Relaxed structures: Ga4NAs3

Hydrostatic pressure was applied to Ga4NAs3. The atoms and the lattice relaxed at each pressure.

Ga4NAs3 (Cm), relaxed in LDA (SIESTA):
{"group": "Cm", "cell": {"a": 12.51, "b": 3.787, "c": 6.571, "beta": 100.5}, "sites": [["As", "2a", 0.1864, 0.5, 0.5624], ["As", "2a", 0.4336, 0.5, 0.2917], ["As", "2a", 0.4409, 0, 0.8299], ["Ga", "2a", 0.0304, 0, 0.0065], ["Ga", "2a", 0.237, 0.5, 0.2051], ["Ga", "2a", 0.2424, 0, 0.7932], ["Ga", "2a", 0.4902, 0, 0.5005], ["N", "2a", 0.1891, 0, 0.0606]]}

Ga4NAs3 (Cm), at 2.5 GPa, relaxed in r2SCAN (VASP):
{"group": "Cm", "cell": {"a": 12.481, "b": 3.782, "c": 6.546, "beta": 100.61}, "sites": [["As", "2a", 0.1862, 0.5, 0.5624], ["As", "2a", 0.4333, 0.5, 0.2921], ["As", "2a", 0.4412, 0, 0.8293], ["Ga", "2a", 0.0297, 0, 0.0062], ["Ga", "2a", 0.2373, 0.5, 0.2069], ["Ga", "2a", 0.2428, 0, 0.7922], ["Ga", "2a", 0.4902, 0, 0.4997], ["N", "2a", 0.1892, 0, 0.0612]]}

Ga4NAs3 (Cm), at 2.5 GPa, relaxed in PBEsol (VASP):
{"group": "Cm", "cell": {"a": 12.463, "b": 3.77, "c": 6.538, "beta": 100.64}, "sites": [["As", "2a", 0.1866, 0.5, 0.5616], ["As", "2a", 0.4332, 0.5, 0.2909], ["As", "2a", 0.4407, 0, 0.8303], ["Ga", "2a", 0.0308, 0, 0.007], ["Ga", "2a", 0.2367, 0.5, 0.2046], ["Ga", "2a", 0.2424, 0, 0.7933], ["Ga", "2a", 0.49, 0, 0.5007], ["N", "2a", 0.1896, 0, 0.0617]]}

Ga4NAs3 (Cm), at 2.5 GPa, relaxed in LDA (SIESTA):
{"group": "Cm", "cell": {"a": 12.405, "b": 3.75, "c": 6.511, "beta": 100.56}, "sites": [["As", "2a", 0.1867, 0.5, 0.5616], ["As", "2a", 0.4331, 0.5, 0.2911], ["As", "2a", 0.4407, 0, 0.83], ["Ga", "2a", 0.0306, 0, 0.0069], ["Ga", "2a", 0.2367, 0.5, 0.2049], ["Ga", "2a", 0.2425, 0, 0.7931], ["Ga", "2a", 0.4902, 0, 0.5005], ["N", "2a", 0.1896, 0, 0.0618]]}

Ga4NAs3 (Cm), at 5 GPa, relaxed in r2SCAN (VASP):
{"group": "Cm", "cell": {"a": 12.387, "b": 3.75, "c": 6.492, "beta": 100.64}, "sites": [["As", "2a", 0.1864, 0.5, 0.5614], ["As", "2a", 0.433, 0.5, 0.292], ["As", "2a", 0.441, 0, 0.8298], ["Ga", "2a", 0.0299, 0, 0.007], ["Ga", "2a", 0.237, 0.5, 0.2061], ["Ga", "2a", 0.2428, 0, 0.7916], ["Ga", "2a", 0.4902, 0, 0.5002], ["N", "2a", 0.1897, 0, 0.0619]]}

Ga4NAs3 (Cm), at 5 GPa, relaxed in PBEsol (VASP):
{"group": "Cm", "cell": {"a": 12.367, "b": 3.736, "c": 6.481, "beta": 100.7}, "sites": [["As", "2a", 0.1868, 0.5, 0.5609], ["As", "2a", 0.4328, 0.5, 0.2903], ["As", "2a", 0.4405, 0, 0.8304], ["Ga", "2a", 0.031, 0, 0.0074], ["Ga", "2a", 0.2364, 0.5, 0.2043], ["Ga", "2a", 0.2425, 0, 0.7932], ["Ga", "2a", 0.49, 0, 0.5006], ["N", "2a", 0.1901, 0, 0.0628]]}

Ga4NAs3 (Cm), at 5 GPa, relaxed in LDA (SIESTA):
{"group": "Cm", "cell": {"a": 12.313, "b": 3.718, "c": 6.457, "beta": 100.61}, "sites": [["As", "2a", 0.1868, 0.5, 0.5611], ["As", "2a", 0.4327, 0.5, 0.2905], ["As", "2a", 0.4405, 0, 0.83], ["Ga", "2a", 0.0307, 0, 0.0072], ["Ga", "2a", 0.2364, 0.5, 0.2047], ["Ga", "2a", 0.2425, 0, 0.793], ["Ga", "2a", 0.4901, 0, 0.5004], ["N", "2a", 0.1901, 0, 0.063]]}

Ga4NAs3 (Cm), at 10 GPa, relaxed in r2SCAN (VASP):
{"group": "Cm", "cell": {"a": 12.227, "b": 3.695, "c": 6.399, "beta": 100.74}, "sites": [["As", "2a", 0.1867, 0.5, 0.5609], ["As", "2a", 0.4323, 0.5, 0.2904], ["As", "2a", 0.4407, 0, 0.8295], ["Ga", "2a", 0.0303, 0, 0.0071], ["Ga", "2a", 0.2365, 0.5, 0.2062], ["Ga", "2a", 0.243, 0, 0.7921], ["Ga", "2a", 0.49, 0, 0.4996], ["N", "2a", 0.1905, 0, 0.0642]]}

Ga4NAs3 (Cm), at 10 GPa, relaxed in PBEsol (VASP):
{"group": "Cm", "cell": {"a": 12.203, "b": 3.68, "c": 6.384, "beta": 100.83}, "sites": [["As", "2a", 0.1872, 0.5, 0.5599], ["As", "2a", 0.4321, 0.5, 0.2892], ["As", "2a", 0.4401, 0, 0.8306], ["Ga", "2a", 0.0314, 0, 0.008], ["Ga", "2a", 0.2358, 0.5, 0.2038], ["Ga", "2a", 0.2424, 0, 0.7932], ["Ga", "2a", 0.49, 0, 0.5007], ["N", "2a", 0.191, 0, 0.0647]]}

Ga4NAs3 (Cm), at 10 GPa, relaxed in LDA (SIESTA):
{"group": "Cm", "cell": {"a": 12.153, "b": 3.663, "c": 6.365, "beta": 100.72}, "sites": [["As", "2a", 0.1872, 0.5, 0.56], ["As", "2a", 0.4321, 0.5, 0.2895], ["As", "2a", 0.4401, 0, 0.8301], ["Ga", "2a", 0.0311, 0, 0.0077], ["Ga", "2a", 0.236, 0.5, 0.2043], ["Ga", "2a", 0.2425, 0, 0.793], ["Ga", "2a", 0.4901, 0, 0.5005], ["N", "2a", 0.1909, 0, 0.0648]]}
